Relaxed structures: YNiAl

In YNiAl, a fraction x of the Ni atoms was replaced by Pd. Every composition used one cell of 9 atoms with 3 of these sites, and the atoms and the lattice relaxed.

YNiAl (P-62m), relaxed in r2SCAN (VASP):
{"group": "P-62m", "cell": {"a": 6.936, "c": 3.894}, "sites": [["Al", "3g", 0, 0.2327, 0.5], ["Ni", "1a", 0, 0, 0], ["Ni", "2d", "1/3", "2/3", 0.5], ["Y", "3f", 0, 0.5833, 0]]}

YNiAl (P-62m), relaxed in LDA (GPAW):
{"group": "P-62m", "cell": {"a": 6.804, "c": 3.824}, "sites": [["Al", "3g", 0, 0.2358, 0.5], ["Ni", "1a", 0, 0, 0], ["Ni", "2d", "1/3", "2/3", 0.5], ["Y", "3f", 0, 0.583, 0]]}

YNiAl (P-62m), relaxed in r2SCAN+rVV10 (VASP):
{"group": "P-62m", "cell": {"a": 6.916, "c": 3.887}, "sites": [["Al", "3g", 0, 0.233, 0.5], ["Ni", "1a", 0, 0, 0], ["Ni", "2d", "1/3", "2/3", 0.5], ["Y", "3f", 0, 0.5832, 0]]}

Y3Ni2PdAl3 (P-6), relaxed in r2SCAN (VASP):
{"group": "P-6", "cell": {"a": 7.032, "c": 3.917}, "sites": [["Al", "3k", 0.0044, 0.2319, 0.5], ["Ni", "1a", 0, 0, 0], ["Ni", "1d", "1/3", "2/3", 0.5], ["Pd", "1f", "2/3", "1/3", 0.5], ["Y", "3j", 0.0088, 0.5909, 0]]}

Y3Ni2PdAl3 (P-6), relaxed in PBEsol (VASP):
{"group": "P-6", "cell": {"a": 6.96, "c": 3.9}, "sites": [["Al", "3k", 0.0039, 0.2348, 0.5], ["Ni", "1a", 0, 0, 0], ["Ni", "1d", "1/3", "2/3", 0.5], ["Pd", "1f", "2/3", "1/3", 0.5], ["Y", "3j", 0.0088, 0.5911, 0]]}

Y3Ni2PdAl3 (P-6), relaxed in LDA (GPAW):
{"group": "P-6", "cell": {"a": 6.887, "c": 3.862}, "sites": [["Al", "3k", 0.0039, 0.2348, 0.5], ["Ni", "1a", 0, 0, 0], ["Ni", "1d", "1/3", "2/3", 0.5], ["Pd", "1f", "2/3", "1/3", 0.5], ["Y", "3j", 0.009, 0.5911, 0]]}

Y3Ni2PdAl3 (P-6), relaxed in r2SCAN+rVV10 (VASP):
{"group": "P-6", "cell": {"a": 7.011, "c": 3.909}, "sites": [["Al", "3k", 0.0044, 0.2323, 0.5], ["Ni", "1a", 0, 0, 0], ["Ni", "1d", "1/3", "2/3", 0.5], ["Pd", "1f", "2/3", "1/3", 0.5], ["Y", "3j", 0.0088, 0.5907, 0]]}

Y3NiPd2Al3 (P-6), relaxed in r2SCAN (VASP):
{"group": "P-6", "cell": {"a": 7.24, "c": 3.829}, "sites": [["Al", "3k", 0.4208, 0.0911, 0.5], ["Ni", "1b", 0, 0, 0.5], ["Pd", "1d", "1/3", "2/3", 0.5], ["Pd", "1e", "2/3", "1/3", 0], ["Y", "3j", 0.0802, 0.756, 0]]}

Y3NiPd2Al3 (P-6), relaxed in PBEsol (VASP):
{"group": "P-6", "cell": {"a": 7.164, "c": 3.814}, "sites": [["Al", "3k", 0.4186, 0.0887, 0.5], ["Ni", "1b", 0, 0, 0.5], ["Pd", "1d", "1/3", "2/3", 0.5], ["Pd", "1e", "2/3", "1/3", 0], ["Y", "3j", 0.0799, 0.7556, 0]]}

Y3NiPd2Al3 (P-6), relaxed in LDA (GPAW):
{"group": "P-6", "cell": {"a": 6.955, "c": 3.923}, "sites": [["Al", "3k", 0.421, 0.0937, 0.5], ["Ni", "1b", 0, 0, 0.5], ["Pd", "1d", "1/3", "2/3", 0.5], ["Pd", "1e", "2/3", "1/3", 0], ["Y", "3j", 0.0822, 0.7574, 0]]}

Y3NiPd2Al3 (P-6), relaxed in r2SCAN+rVV10 (VASP):
{"group": "P-6", "cell": {"a": 7.219, "c": 3.821}, "sites": [["Al", "3k", 0.4204, 0.0908, 0.5], ["Ni", "1b", 0, 0, 0.5], ["Pd", "1d", "1/3", "2/3", 0.5], ["Pd", "1e", "2/3", "1/3", 0], ["Y", "3j", 0.0803, 0.756, 0]]}

YPdAl (P-62m), relaxed in r2SCAN (VASP):
{"group": "P-62m", "cell": {"a": 7.327, "c": 3.853}, "sites": [["Al", "3g", 0, 0.2414, 0.5], ["Pd", "1a", 0, 0, 0], ["Pd", "2d", "1/3", "2/3", 0.5], ["Y", "3f", 0, 0.5852, 0]]}

YPdAl (P-62m), relaxed in LDA (GPAW) (doubtful: it relaxed to a cell whose proportions differ from the given one's by over 8%):
{"group": "P-62m", "cell": {"a": 6.996, "c": 3.996}, "sites": [["Al", "3g", 0, 0.2386, 0.5], ["Pd", "1a", 0, 0, 0], ["Pd", "2d", "1/3", "2/3", 0.5], ["Y", "3f", 0, 0.5837, 0]]}

YPdAl (P-62m), relaxed in r2SCAN+rVV10 (VASP):
{"group": "P-62m", "cell": {"a": 7.307, "c": 3.843}, "sites": [["Al", "3g", 0, 0.2417, 0.5], ["Pd", "1a", 0, 0, 0], ["Pd", "2d", "1/3", "2/3", 0.5], ["Y", "3f", 0, 0.5852, 0]]}
